Relaxed structures: MgAl2C2

One point defect at a time was put into MgAl2C2: Al vacancy; C-on-Al antisite; Mg-on-Al antisite. The perfect cell has 30 atoms. Its lattice was held, and the atoms relaxed.

A neutral Al vacancy in MgAl2C2 (P-3m1), 30-atom cell, spin-polarized, relaxed in PBEsol (VASP):
{"group": "P31m", "cell": {"a": 5.847, "c": 11.54}, "sites": [["Al", "1a", 0, 0, 0.6723], ["Al", "2b", "1/3", "2/3", 0.176], ["Al", "2b", "1/3", "2/3", 0.6755], ["Al", "3c", 0, 0.3104, 0.3142], ["Al", "3c", 0, 0.3359, 0.83], ["C", "1a", 0, 0, 0.3843], ["C", "1a", 0, 0, 0.8681], ["C", "2b", "1/3", "2/3", 0.359], ["C", "2b", "1/3", "2/3", 0.8641], ["C", "3c", 0, 0.3344, 0.6349], ["C", "3c", 0, 0.3489, 0.1298], ["Mg", "3c", 0, 0.6602, 0.4946], ["Mg", "3c", 0, 0.6948, 0.0136]]}

A neutral C-on-Al antisite in MgAl2C2 (P-3m1), 30-atom cell, spin-polarized, relaxed in PBEsol (VASP):
{"group": "P31m", "cell": {"a": 5.847, "c": 11.54}, "sites": [["Al", "1a", 0, 0, 0.6691], ["Al", "2b", "1/3", "2/3", 0.1767], ["Al", "2b", "1/3", "2/3", 0.6751], ["Al", "3c", 0, 0.3052, 0.3255], ["Al", "3c", 0, 0.3353, 0.8228], ["C", "1a", 0, 0, 0.1409], ["C", "1a", 0, 0, 0.4008], ["C", "1a", 0, 0, 0.8637], ["C", "2b", "1/3", "2/3", 0.3578], ["C", "2b", "1/3", "2/3", 0.8692], ["C", "3c", 0, 0.2645, 0.1433], ["C", "3c", 0, 0.3378, 0.6381], ["Mg", "3c", 0, 0.661, 0.4992], ["Mg", "3c", 0, 0.6826, 0.9937]]}

A neutral Mg-on-Al antisite in MgAl2C2 (P-3m1), 30-atom cell, relaxed in PBEsol (VASP):
{"group": "P31m", "cell": {"a": 5.847, "c": 11.54}, "sites": [["Al", "1a", 0, 0, 0.6747], ["Al", "2b", "1/3", "2/3", 0.1738], ["Al", "2b", "1/3", "2/3", 0.6748], ["Al", "3c", 0, 0.3319, 0.324], ["Al", "3c", 0, 0.3333, 0.8267], ["C", "1a", 0, 0, 0.3732], ["C", "1a", 0, 0, 0.8654], ["C", "2b", "1/3", "2/3", 0.3663], ["C", "2b", "1/3", "2/3", 0.8647], ["C", "3c", 0, 0.3337, 0.6351], ["C", "3c", 0, 0.3504, 0.1309], ["Mg", "1a", 0, 0, 0.1713], ["Mg", "3c", 0, 0.6653, 0.0031], ["Mg", "3c", 0, 0.6687, 0.4991]]}
